Relaxed structures: AgGaOSe

In AgGaOSe at 2 GPa, every Ag atom was replaced by Na, Cu or Au. Each began in the structure of AgGaOSe, and the atoms and the lattice relaxed at 2 GPa within its symmetry.

AgGaOSe (Pmm2), at 2 GPa, relaxed in PBE+D3(BJ) (VASP):
{"group": "Pmm2", "cell": {"a": 2.829, "b": 3.844, "c": 6.481}, "sites": [["Ag", "1c", 0.5, 0, 0.2041], ["Ga", "1b", 0, 0.5, 0.0014], ["O", "1d", 0.5, 0.5, 0.7997], ["Se", "1d", 0.5, 0.5, 0.4948]]}

NaGaOSe (Pmm2), at 2 GPa, relaxed in PBE+D3(BJ) (VASP):
{"group": "Pmm2", "cell": {"a": 3.117, "b": 3.723, "c": 6.576}, "sites": [["Ga", "1b", 0, 0.5, 0.9441], ["Na", "1c", 0.5, 0, 0.5559], ["O", "1d", 0.5, 0.5, 0.767], ["Se", "1d", 0.5, 0.5, 0.233]]}

CuGaOSe (Pmm2), at 2 GPa, relaxed in PBE+D3(BJ) (VASP):
{"group": "Pmm2", "cell": {"a": 2.839, "b": 2.839, "c": 7.446}, "sites": [["Cu", "1b", 0, 0.5, 0.7909], ["Ga", "1c", 0.5, 0, 0.0203], ["O", "1d", 0.5, 0.5, 0.174], ["Se", "1d", 0.5, 0.5, 0.5149]]}

AuGaOSe (Pmm2), at 2 GPa, relaxed in PBE+D3(BJ) (VASP):
{"group": "Pmm2", "cell": {"a": 2.859, "b": 2.977, "c": 7.698}, "sites": [["Au", "1c", 0.5, 0, 0.204], ["Ga", "1b", 0, 0.5, 0.9687], ["O", "1d", 0.5, 0.5, 0.8187], ["Se", "1d", 0.5, 0.5, 0.5087]]}
